Trigonal LaAlInN3 from first principles

This crystal was built from YScInN3 (P3m1; itself made from ScN by substitution) by replacing Sc by Al, then replacing Y by La.

PBEsol: plane-wave DFT (VASP), gave the structure
G0W0@PBE: many-body GW (VASP), at the PBEsol geometry
PET-MAD-S 1.6: machine-learned potential, relaxed for itself

Computing times, on virtual CPUs of a shared server
Method | k-points | One run
PBEsol (VASP) | 9×9×3 | not given
r2SCAN (VASP) | 9×9×3 | not given
PBE0@PBE (GPAW) | 5×5×2 | 76 s on 2 CPUs
G0W0@PBE (VASP) | 4×4×2 | not given
PET-MAD-S 1.6 | n/a | under 1 s on 1 CPU
One run is the wall time to compute the 6-atom cell from scratch, at fixed geometry with those k-points, plus any analysis of its bands, orbitals and charges, which differs between methods.

A machine-learned potential finds that this structure, once disturbed, distorts and gains at least 84 meV per atom. The G0W0@PBE k-mesh misses a band edge, which was reached by a step of 0.39 eV along the PBEsol bands.

data_LaAlInN3
_symmetry_space_group_name_H-M 'P3m1'
_symmetry_Int_Tables_number 156
_cell_length_a 3.323
_cell_length_b 3.323
_cell_length_c 8.021
_cell_angle_alpha 90
_cell_angle_beta 90
_cell_angle_gamma 120
loop_
_atom_site_label
_atom_site_fract_x
_atom_site_fract_y
_atom_site_fract_z
N1 0.3333 0.6667 0.812
N2 0 0 0.4727
N3 0.6667 0.3333 0.2043
Al1 0.3333 0.6667 0.3453
La1 0 0 0.0125
In1 0.6667 0.3333 0.6533

Property | PBEsol | G0W0@PBE | PET-MAD-S 1.6
Band gap (eV) | 0.52 | 1.02 | n/a
Formation energy (eV/atom) | −0.627 | n/a | −0.713
Volume per atom (Å³) | 12.79 | n/a | 12.84
Bulk modulus (GPa) | 163 | n/a | 162
Harmonic-mean electron mass (m_e) | 0.462 | n/a | n/a

In PBEsol the gap is indirect; the valence edge is mainly N p; the conduction edge is mainly La d. The hybrid PBE0@PBE in the program GPAW disagrees on the band gap, giving 2.32 eV.

At 0 K, PBEsol finds no imaginary vibration at the zone centre.